Relaxed structures: GeSiO2S2

Shear strain was applied to GeSiO2S2 between [010] and [100]. The strain is the decrease of the right angle between them, in hundredths of a radian. Indices refer to the conventional cell of the ordered crystal (C2). Only the atoms relaxed in the strained cells.

GeSiO2S2 (C2), +0.75% shear strain between [010] and [100], relaxed in PBEsol (VASP):
12
Lattice="3.9928 3.8479 -0.001 -3.9642 3.818 -0.001 0.0003 0.0701 7.3491" pbc="T T T"
S 0.668 1.92 0.008
Ge 1.778 3.829 0.004
Si 0.022 1.726 2.016
S 2.772 3.852 2.003
O -0.7 3.122 2.473
O 1.227 1.346 3.068
Ge -1.73 3.868 3.674
O 1.273 6.416 4.302
O -0.662 4.618 4.84
Si 0.052 6.008 5.324
S 2.766 3.905 5.354
S 0.664 5.802 7.343

GeSiO2S2 (C2), +1.5% shear strain between [010] and [100], relaxed in PBEsol (VASP):
12
Lattice="4.0071 3.8629 -0.001 -3.9498 3.803 -0.001 0.0005 0.0701 7.3491" pbc="T T T"
S 0.685 1.914 0.01
Ge 1.793 3.825 0.009
Si 0.022 1.726 2.014
S 2.789 3.863 2.008
O -0.703 3.123 2.459
O 1.219 1.358 3.078
Ge -1.716 3.867 3.675
O 1.309 6.427 4.311
O -0.631 4.619 4.824
Si 0.081 6.007 5.32
S 2.777 3.915 5.358
S 0.678 5.797 7.343

GeSiO2S2 (C2), +2.25% shear strain between [010] and [100], relaxed in PBEsol (VASP):
12
Lattice="4.0215 3.8779 -0.001 -3.9355 3.788 -0.001 0.0008 0.0701 7.3491" pbc="T T T"
S 0.701 1.909 0.012
Ge 1.808 3.822 0.014
Si 0.022 1.726 2.011
S 2.808 3.874 2.012
O -0.706 3.125 2.445
O 1.211 1.37 3.089
Ge -1.702 3.866 3.676
O 1.344 6.439 4.32
O -0.6 4.62 4.808
Si 0.11 6.005 5.316
S 2.789 3.924 5.362
S 0.692 5.791 7.342
